Relaxed structures: Zr2TaMoC4

Films of Zr2TaMoC4 with (11-20) faces were cut to different thicknesses. Each has the bulk's composition, and bare surfaces. The in-plane lattice was held at the bulk's, and all atoms relaxed.

Zr2TaMoC4 (R3m), relaxed in PBEsol:
{"group": "R3m", "cell": {"a": 3.202, "c": 31.189}, "sites": [["C", "3a", 0, 0, 0.0053], ["C", "3a", 0, 0, 0.2506], ["C", "3a", 0, 0, 0.4953], ["C", "3a", 0, 0, 0.7489], ["Mo", "3a", 0, 0, 0.3768], ["Ta", "3a", 0, 0, 0.1216], ["Zr", "3a", 0, 0, 0.6278], ["Zr", "3a", 0, 0, 0.8737]]}

The (11-20) surface of Zr2TaMoC4 (R3m), 4.8 Å film, relaxed in r2SCAN:
24
Lattice="10.6265 -0.0028 0 -0.979 5.5042 0 0 0 16.2025" pbc="T T F"
Zr 9.254 0.719 6.535
C 2.432 1.274 6.487
Zr 6.257 2.111 6.519
C 7.205 4.102 6.494
C 4.127 5.263 6.499
C -0.328 2.798 6.569
Ta 3.289 3.371 6.716
Mo 0.591 5.031 6.799
C 0.055 0.146 8.101
Ta 3.943 0.592 8.101
C 7.735 1.393 8.101
Mo 0.792 2.226 8.101
C 4.768 2.651 8.101
Zr 8.696 3.506 8.101
C 1.906 4.128 8.101
Zr 5.792 4.794 8.101
Mo 0.591 5.031 9.403
Ta 3.289 3.371 9.487
C -0.328 2.798 9.633
Zr 9.254 0.719 9.667
C 2.432 1.274 9.716
Zr 6.257 2.111 9.684
C 7.205 4.102 9.709
C 4.127 5.263 9.704

The (11-20) surface of Zr2TaMoC4 (R3m), 4.8 Å film, relaxed in PBEsol:
24
Lattice="10.5595 0.0002 0 -0.9713 5.461 0 0 0 16.2025" pbc="T T F"
Zr 9.197 0.723 6.549
C 2.406 1.261 6.496
Zr 6.199 2.072 6.535
C 7.17 4.099 6.498
C 4.122 5.252 6.503
C -0.299 2.848 6.559
Ta 3.268 3.34 6.702
Mo 0.562 4.91 6.802
C 0.056 0.124 8.101
Ta 3.886 0.598 8.101
C 7.683 1.389 8.101
Mo 0.834 2.174 8.101
C 4.729 2.644 8.101
Zr 8.643 3.483 8.101
C 1.908 4.083 8.101
Zr 5.747 4.76 8.101
Mo 0.562 4.91 9.4
Ta 3.268 3.34 9.5
C -0.299 2.848 9.644
Zr 9.197 0.723 9.654
C 2.406 1.261 9.706
Zr 6.199 2.072 9.667
C 7.17 4.099 9.705
C 4.122 5.252 9.699

The (11-20) surface of Zr2TaMoC4 (R3m), 6.4 Å film, relaxed in r2SCAN:
32
Lattice="10.6265 -0.0028 0 -0.979 5.5042 0 0 0 17.8038" pbc="T T F"
Zr 9.195 0.634 6.483
Zr 6.231 2.094 6.506
C 7.268 4.136 6.487
C 4.155 5.332 6.534
C 2.378 1.332 6.562
C -0.226 2.965 6.561
Ta 3.288 3.407 6.752
Mo 0.541 4.869 6.946
C 7.723 1.38 7.918
Mo 0.938 2.064 7.883
C 0.025 0.095 8.047
Ta 3.848 0.657 7.981
C 4.755 2.7 8.024
Zr 8.715 3.476 8.037
Zr 5.76 4.795 8.012
C 1.96 4.078 8.149
C 2.449 1.326 9.654
Zr 9.205 0.724 9.767
Zr 6.25 2.043 9.792
C -0.464 2.847 9.757
Ta 3.359 3.409 9.822
C 4.266 5.453 9.78
C 7.233 4.132 9.886
Mo 0.449 4.816 9.921
Mo 1.031 2.117 10.858
Ta 3.777 0.655 11.052
C 0.263 0.213 11.242
C 1.889 4.084 11.242
C 7.757 1.384 11.317
C 4.644 2.58 11.27
Zr 8.706 3.386 11.321
Zr 5.741 4.846 11.298

The (11-20) surface of Zr2TaMoC4 (R3m), 6.4 Å film, relaxed in PBEsol:
32
Lattice="10.5595 0.0002 0 -0.9713 5.461 0 0 0 17.8038" pbc="T T F"
Zr 9.156 0.647 6.511
Zr 6.187 2.073 6.524
C 7.222 4.108 6.493
C 4.129 5.298 6.532
C 2.354 1.314 6.569
C -0.227 2.941 6.576
Ta 3.262 3.382 6.759
Mo 0.537 4.821 6.941
C 7.676 1.371 7.943
Mo 0.941 2.05 7.944
Ta 3.831 0.651 8.007
C 4.728 2.683 8.046
Zr 8.655 3.451 8.047
Zr 5.728 4.759 8.027
C 0.03 0.085 8.072
C 1.936 4.055 8.169
C 2.422 1.325 9.635
C -0.455 2.815 9.731
Zr 9.141 0.72 9.756
Zr 6.214 2.028 9.776
Ta 3.346 3.382 9.797
C 4.242 5.413 9.758
C 7.19 4.102 9.861
Mo 0.455 4.781 9.86
Mo 1.022 2.091 10.863
Ta 3.748 0.651 11.045
C 0.259 0.21 11.228
C 1.868 4.045 11.235
C 7.708 1.377 11.31
C 4.615 2.568 11.272
Zr 8.67 3.378 11.292
Zr 5.701 4.803 11.28

The (11-20) surface of Zr2TaMoC4 (R3m), 8.0 Å film, relaxed in r2SCAN:
40
Lattice="10.6265 -0.0028 0 -0.979 5.5042 0 0 0 19.405" pbc="T T F"
Zr 9.218 0.639 6.456
C 2.389 1.37 6.526
Zr 6.186 2.079 6.481
C -0.308 2.798 6.538
C 7.257 4.107 6.456
C 4.131 5.34 6.504
Ta 3.281 3.405 6.748
Mo 0.585 5.085 6.859
C 7.732 1.374 7.909
Mo 0.831 2.226 7.893
C 0.092 0.104 8.044
Zr 8.672 3.465 8.012
Zr 5.773 4.799 8.022
Ta 3.873 0.62 8.096
C 4.738 2.683 8.054
C 1.927 4.087 8.128
Zr 9.277 0.734 9.703
C 2.511 1.302 9.703
Zr 6.238 2.032 9.703
C -0.386 2.809 9.703
Ta 3.333 3.293 9.703
C 7.263 4.117 9.703
Mo 0.626 4.692 9.703
C 4.277 5.442 9.703
Ta 3.873 0.62 11.309
C 1.927 4.087 11.277
C 0.092 0.104 11.361
C 4.738 2.683 11.351
Zr 8.672 3.465 11.393
Zr 5.773 4.799 11.383
C 7.732 1.374 11.496
Mo 0.831 2.226 11.512
Mo 0.585 5.085 12.546
Ta 3.281 3.405 12.657
Zr 9.218 0.639 12.949
C 2.389 1.37 12.879
Zr 6.186 2.079 12.924
C -0.308 2.798 12.867
C 7.257 4.107 12.949
C 4.131 5.34 12.901

The (11-20) surface of Zr2TaMoC4 (R3m), 8.0 Å film, relaxed in PBEsol:
40
Lattice="10.5595 0.0002 0 -0.9713 5.461 0 0 0 19.405" pbc="T T F"
Zr 9.171 0.66 6.497
C 2.361 1.323 6.547
Zr 6.158 2.053 6.506
C 7.215 4.089 6.472
C 4.109 5.306 6.523
C -0.262 2.861 6.558
Ta 3.255 3.36 6.762
Mo 0.561 4.965 6.891
C 7.686 1.368 7.937
Mo 0.847 2.173 7.956
Zr 8.632 3.45 8.035
Zr 5.742 4.755 8.031
C 0.075 0.099 8.076
Ta 3.86 0.605 8.099
C 4.711 2.661 8.069
C 1.914 4.066 8.151
Zr 9.191 0.734 9.703
C 2.428 1.301 9.703
Zr 6.203 2.017 9.703
C -0.384 2.781 9.703
Ta 3.307 3.29 9.703
C 7.211 4.092 9.703
Mo 0.609 4.747 9.703
C 4.248 5.404 9.703
C 0.075 0.099 11.329
Ta 3.86 0.605 11.306
C 4.711 2.661 11.336
C 1.914 4.066 11.254
Mo 0.847 2.173 11.449
Zr 8.632 3.45 11.37
Zr 5.742 4.755 11.374
C 7.686 1.368 11.468
Mo 0.561 4.965 12.514
Ta 3.255 3.36 12.643
C -0.262 2.861 12.847
Zr 9.171 0.66 12.908
C 2.361 1.323 12.858
Zr 6.158 2.053 12.899
C 7.215 4.089 12.933
C 4.109 5.306 12.882
